Computed properties of FePt4Co4 (I4/mmm)

This crystal was modelled from FePt4Ni4 (I4/mmm) by replacing Ni by Co.

Method
The geometry is from PBEsol (Quantum ESPRESSO, 45 Ry cutoff) under symmetry constraints. Values from the machine-learned potential PET-OMat-S follow a separate relaxation.

Computing times, on virtual CPUs of a shared Intel Xeon server
Method | k-points | One run
PBEsol (Quantum ESPRESSO) | 10×10×10 | 5.3 min on 16 CPUs
PET-OMat-S | n/a | under 1 s on 1 CPU
PBEsol+DMFT (w2dynamics) | 10×10×10 | not given
One run is the wall time to compute the 9-atom cell from scratch, at fixed geometry with those k-points, plus any analysis of its bands, orbitals and charges, which differs between methods. DMFT's k-points and times are for primitive cells, which can have fewer atoms, and one run covers its bands and all the iterations of its loop.

The density of states is a broadened average over interpolated bands, and can be 20% or more from the value at the Fermi level itself. The spins were started parallel, and another order may lie lower.

Properties
Formation energy (eV/atom): PBEsol gives −0.095, PET-OMat-S gives −0.109
Spin moment per atom (μB): PBEsol gives 1.28
Volume per atom (Å³): PBEsol gives 12.74, PET-OMat-S gives 13.20
Bulk modulus (GPa): PET-OMat-S gives 124
Density of states at E_F (states/eV per atom): PBEsol gives 1.02

It has no band gap in PBEsol, and the states at the Fermi level are mainly Co d and Pt d. Dynamical mean-field theory (PBEsol+DMFT in w2dynamics; U = 7.3 eV and J = 0.88 eV on Co d; U = 6.6 eV and J = 0.82 eV on Fe d) describes the paramagnet at 600 K. Such results depend on U and J. The paramagnet is a metal whose carriers scatter off the localised d electrons of Fe, so no mass enhancement is given. It has unscreened d moments of up to 2.4 μB.

Stability
At 0 K, PET-OMat-S finds no imaginary vibration in a supercell of 72 atoms.

Structure
The crystal is tetragonal (I4/mmm). Its primitive cell in POSCAR format:
FePt4Co4
1.0
-3.9178 1.8672 -3.9178
3.9178 1.8672 3.9178
3.9178 -1.8672 -3.9178
Fe Co Pt
1 4 4
Direct
0 0 0
0.3371 0.3371 0.6742
0.6629 0.6629 0.3258
0.3371 0.6629 0
0.6629 0.3371 0
0 0.3197 0.3197
0 0.6803 0.6803
0.3197 0 0.3197
0.6803 0 0.6803